Relaxed structures: NbP

In NbP, one Nb atom in 18 was replaced by Ti or Hf. All runs used one cell of 36 atoms, in which the atoms and the lattice relaxed.

Ti substituting for Nb in NbP (I41md), 1 in 18, relaxed in PBE (VASP):
{"group": "Imm2", "cell": {"a": 10.01, "b": 10.03, "c": 11.433}, "sites": [["Nb", "2a", 0, 0, 0.9169], ["Nb", "4c", 0.1669, 0.5, 0.4169], ["Nb", "4c", 0.1669, 0, 0.6668], ["Nb", "4d", 0, 0.1663, 0.1665], ["Nb", "4d", 0, 0.3331, 0.9171], ["Nb", "8e", 0.1665, 0.1672, 0.4169], ["Nb", "8e", 0.1668, 0.3332, 0.6666], ["P", "2a", 0, 0, 0.3341], ["P", "2b", 0, 0.5, 0.5841], ["P", "4c", 0.1665, 0.5, 0.8345], ["P", "4c", 0.1671, 0, 0.084], ["P", "4d", 0, 0.1668, 0.5841], ["P", "4d", 0, 0.3341, 0.3315], ["P", "8e", 0.1663, 0.3346, 0.0847], ["P", "8e", 0.1669, 0.1663, 0.8342], ["Ti", "2b", 0, 0.5, 0.1656]]}

Hf substituting for Nb in NbP (I41md), 1 in 18, relaxed in PBE (VASP):
{"group": "Imm2", "cell": {"a": 10.029, "b": 10.063, "c": 11.474}, "sites": [["Hf", "2b", 0, 0.5, 0.1657], ["Nb", "2a", 0, 0, 0.9169], ["Nb", "4c", 0.1672, 0.5, 0.4175], ["Nb", "4c", 0.1672, 0, 0.6664], ["Nb", "4d", 0, 0.1654, 0.1669], ["Nb", "4d", 0, 0.3322, 0.9161], ["Nb", "8e", 0.1658, 0.3339, 0.6669], ["Nb", "8e", 0.1664, 0.1666, 0.4169], ["P", "2a", 0, 0, 0.3344], ["P", "2b", 0, 0.5, 0.5838], ["P", "4c", 0.1658, 0.5, 0.8347], ["P", "4c", 0.1673, 0, 0.0842], ["P", "4d", 0, 0.1668, 0.5844], ["P", "4d", 0, 0.331, 0.3351], ["P", "8e", 0.1671, 0.1659, 0.8336], ["P", "8e", 0.169, 0.33, 0.083]]}
